Orthorhombic FeCoC2 from first principles

FeCoC2 was modelled from FeCoB2 (Pmc21; itself made from CoB by substitution) by replacing B by C.

How was it computed?
GPAW relaxed the cell in PBE, with GPAW's PBE PAW data sets, plane waves to 650 eV, Gaussian smearing of 0.1 eV. A copy was also relaxed with the machine-learned potential SevenNet-0.

Computing times, on virtual CPUs of a shared server
Method | k-points | One run
PBE (GPAW) | 12×9×7 | 2 min on 8 CPUs
SevenNet-0 | n/a | under 1 s on 1 CPU
One run is the wall time to compute the 8-atom cell from scratch, at fixed geometry with those k-points, plus any analysis of its bands, orbitals and charges, which differs between methods.

The cell's proportions changed by 56% as it relaxed. A machine-learned potential finds that this structure, once disturbed, distorts and gains at least 75 meV per atom. The density of states is a broadened average over interpolated bands, and can be 20% or more from the value at the Fermi level itself. The formation energy's elemental references include diamond-cubic C. Bulk FeCoC2 was computed with parallel spins. At its relaxed geometry under PBE, one antiparallel start ends about 20 meV per magnetic atom higher, and no other order was tried.

What does the calculation predict?
Method | Formation energy (eV/atom) | Spin moment per atom (μB) | Volume per atom (Å³) | Density of states at E_F (states/eV per atom)
PBE | 0.536 | 0.73 | 8.21 | 0.54
SevenNet-0 | 0.402 | n/a | 7.26 | n/a

It has no band gap in PBE, and the states at the Fermi level are mainly Co d and Fe d.

What is known of its stability?
At 0 K, SevenNet-0 finds it unstable, with imaginary vibration at the zone centre (down to 111i cm⁻¹). In PBE it is unstable against its elements.

Where are the atoms?
data_FeCoC2
_symmetry_space_group_name_H-M 'Pmc21'
_symmetry_Int_Tables_number 26
_cell_length_a 2.526
_cell_length_b 3.761
_cell_length_c 6.914
_cell_angle_alpha 90
_cell_angle_beta 90
_cell_angle_gamma 90
loop_
_atom_site_label
_atom_site_fract_x
_atom_site_fract_y
_atom_site_fract_z
C1 0 0.3242 0.0449
C2 0.5 0.163 0.9665
Fe1 0.5 0.3074 0.3389
Co1 0 0.198 0.6497